Relaxed structures: In5GaAl2O12

Biaxial strain was applied to In5GaAl2O12 in the (100) plane. Positive strain is tensile. Indices refer to the conventional cell of the ordered crystal (P1). The atoms and the rest of the lattice relaxed, so that the only stress is the imposed one.

In5GaAl2O12 (P1), +1% biaxial strain in the (100) plane, relaxed in r2SCAN (doubtful: the result may have an error that comes from the set-up or the analysis):
20
Lattice="0.1483 0.1 6.0307 -6.1792 0.0059 -0.0149 0.1517 -6.2075 0.0096" pbc="T T T"
Al 0.129 -6.187 0.045
In -4.515 -3.54 0.344
O -4.173 -5.684 0.405
O -5.846 -1.8 0.48
O -2.489 -3.656 1.206
Ga -2.5 -5.855 1.528
O -0.484 -5.925 1.814
O -4.763 -3.456 2.54
O -3.381 -1.188 2.48
In -5.69 -1.48 2.588
Al -2.923 -3.058 2.97
O -2.469 -4.909 3.365
In -0.192 -4.594 3.407
O -1.109 -2.613 3.476
O -5.52 -0.174 4.241
In -3.385 -0.285 4.537
O -3.348 -2.523 4.765
O 0.003 -4.286 5.528
In -1.325 -2.566 5.692
O -1.72 -0.394 5.842

In5GaAl2O12 (P1), +1% biaxial strain in the (100) plane, relaxed in PBEsol (doubtful: the result may have an error that comes from the set-up or the analysis):
20
Lattice="0.143 0.0941 6.0362 -6.1873 -0.0001 -0.0092 0.1459 -6.2157 0.0158" pbc="T T T"
Al 0.126 -6.196 0.051
In -4.523 -3.549 0.347
O -4.184 -5.697 0.411
O -5.855 -1.811 0.485
O -2.499 -3.669 1.212
Ga -2.512 -5.867 1.54
O -0.49 -5.937 1.825
O -4.776 -3.467 2.546
O -3.395 -1.197 2.491
In -5.705 -1.493 2.599
Al -2.933 -3.066 2.978
O -2.477 -4.922 3.371
In -0.195 -4.601 3.414
O -1.115 -2.622 3.488
O -5.531 -0.182 4.248
In -3.392 -0.289 4.541
O -3.357 -2.531 4.777
O -0.008 -4.296 5.538
In -1.337 -2.576 5.706
O -1.729 -0.402 5.853

In5GaAl2O12 (P1), +2% biaxial strain in the (100) plane, relaxed in r2SCAN (doubtful: the result may have an error that comes from the set-up or the analysis):
20
Lattice="0.1577 0.0841 5.9728 -6.2404 0.0059 -0.0234 0.1532 -6.269 0.0273" pbc="T T T"
Al 0.129 -6.247 0.063
In -4.556 -3.582 0.334
O -4.211 -5.739 0.419
O -5.907 -1.814 0.462
O -2.524 -3.683 1.192
Ga -2.527 -5.931 1.531
O -0.491 -6 1.823
O -4.811 -3.484 2.522
O -3.404 -1.214 2.454
In -5.746 -1.51 2.567
Al -2.949 -3.099 2.944
O -2.502 -4.967 3.336
In -0.188 -4.645 3.382
O -1.113 -2.665 3.447
O -5.558 -0.177 4.187
In -3.413 -0.302 4.49
O -3.367 -2.553 4.725
O 0.016 -4.346 5.499
In -1.329 -2.599 5.652
O -1.726 -0.41 5.777

In5GaAl2O12 (P1), +2% biaxial strain in the (100) plane, relaxed in PBEsol (doubtful: the result may have an error that comes from the set-up or the analysis):
20
Lattice="0.1532 0.0786 5.9776 -6.2485 -0.0001 -0.0184 0.1473 -6.2772 0.0333" pbc="T T T"
Al 0.126 -6.256 0.069
In -4.566 -3.591 0.336
O -4.224 -5.751 0.425
O -5.917 -1.826 0.467
O -2.533 -3.7 1.196
Ga -2.538 -5.941 1.541
O -0.497 -6.012 1.834
O -4.823 -3.495 2.528
O -3.417 -1.222 2.463
In -5.761 -1.523 2.577
Al -2.959 -3.107 2.952
O -2.509 -4.979 3.343
In -0.191 -4.652 3.388
O -1.119 -2.675 3.457
O -5.568 -0.185 4.193
In -3.419 -0.306 4.493
O -3.375 -2.56 4.738
O 0.006 -4.355 5.509
In -1.34 -2.61 5.666
O -1.734 -0.418 5.788

In5GaAl2O12 (P1), +3% biaxial strain in the (100) plane, relaxed in r2SCAN (doubtful: the result may have an error that comes from the set-up or the analysis):
20
Lattice="0.1672 0.0675 5.9176 -6.3015 0.006 -0.032 0.1547 -6.3304 0.0461" pbc="T T T"
Al 0.129 -6.308 0.082
In -4.596 -3.625 0.324
O -4.247 -5.793 0.435
O -5.971 -1.828 0.445
O -2.558 -3.704 1.178
Ga -2.554 -6.012 1.536
O -0.498 -6.074 1.834
O -3.424 -1.24 2.429
O -4.859 -3.512 2.505
In -5.804 -1.541 2.548
Al -2.976 -3.14 2.92
O -2.537 -5.026 3.306
In -0.182 -4.696 3.359
O -1.117 -2.719 3.421
O -5.597 -0.184 4.136
In -3.441 -0.32 4.445
O -3.387 -2.584 4.688
O 0.032 -4.407 5.474
In -1.333 -2.632 5.615
O -1.733 -0.427 5.716

In5GaAl2O12 (P1), +3% biaxial strain in the (100) plane, relaxed in PBEsol (doubtful: the result may have an error that comes from the set-up or the analysis):
20
Lattice="0.1636 0.0615 5.9215 -6.3098 -0.0001 -0.028 0.1488 -6.3388 0.0528" pbc="T T T"
Al 0.127 -6.317 0.089
In -4.606 -3.634 0.326
O -4.262 -5.806 0.441
O -5.98 -1.841 0.449
O -2.567 -3.725 1.182
Ga -2.565 -6.02 1.546
O -0.504 -6.087 1.845
O -3.436 -1.249 2.437
O -4.87 -3.523 2.511
In -5.819 -1.555 2.557
Al -2.985 -3.148 2.928
O -2.544 -5.038 3.315
In -0.183 -4.703 3.365
O -1.123 -2.729 3.43
O -5.606 -0.192 4.14
In -3.447 -0.323 4.447
O -3.394 -2.59 4.7
O 0.022 -4.417 5.483
In -1.344 -2.642 5.628
O -1.74 -0.436 5.725

In5GaAl2O12 (P1), +3% biaxial strain in the (100) plane, other dimensions held, relaxed in r2SCAN:
20
Lattice="0.1429 0.1182 6.091 -6.3015 0.006 -0.0068 0.1547 -6.3305 -0.007" pbc="T T T"
Al 0.128 -6.309 0.031
In -4.593 -3.603 0.339
O -4.226 -5.781 0.391
O -5.972 -1.825 0.495
O -2.576 -3.61 1.211
Ga -2.56 -6.037 1.543
O -0.49 -6.051 1.82
O -3.463 -1.201 2.545
O -4.874 -3.5 2.561
In -5.822 -1.517 2.632
Al -2.99 -3.11 2.99
O -2.527 -5.017 3.33
In -0.196 -4.681 3.419
O -1.13 -2.69 3.516
O -5.631 -0.165 4.293
In -3.46 -0.272 4.586
O -3.4 -2.571 4.8
O 0.016 -4.363 5.573
In -1.35 -2.6 5.745
O -1.766 -0.387 5.908

In5GaAl2O12 (P1), +3% biaxial strain in the (100) plane, other dimensions held, relaxed in PBEsol:
20
Lattice="0.1371 0.1121 6.0971 -6.3098 -0.0001 -0.0005 0.1488 -6.3388 -0.0006" pbc="T T T"
Al 0.126 -6.318 0.037
In -4.605 -3.612 0.342
O -4.243 -5.795 0.395
O -5.984 -1.838 0.501
O -2.585 -3.643 1.216
Ga -2.572 -6.038 1.554
O -0.495 -6.061 1.832
O -4.886 -3.508 2.569
In -5.838 -1.53 2.644
O -3.473 -1.209 2.554
Al -2.999 -3.118 3
O -2.536 -5.028 3.342
In -0.197 -4.688 3.427
O -1.137 -2.701 3.526
O -5.643 -0.174 4.3
In -3.467 -0.276 4.591
O -3.408 -2.578 4.816
O 0.004 -4.372 5.582
In -1.365 -2.612 5.761
O -1.776 -0.394 5.921
